Relaxed structures: BaRu2As2

In BaRu2As2 at 20 GPa, every Ru atom was replaced by Mn, Ni or Ag. Each began in the structure of BaRu2As2, and the atoms and the lattice relaxed at 20 GPa within its symmetry.

BaAg2As2 (I4/mmm), at 20 GPa, relaxed in PBEsol (VASP):
{"group": "I4/mmm", "cell": {"a": 4.199, "c": 10.599}, "sites": [["Ag", "4d", 0, 0.5, 0.25], ["As", "4e", 0, 0, 0.3856], ["Ba", "2a", 0, 0, 0]]}
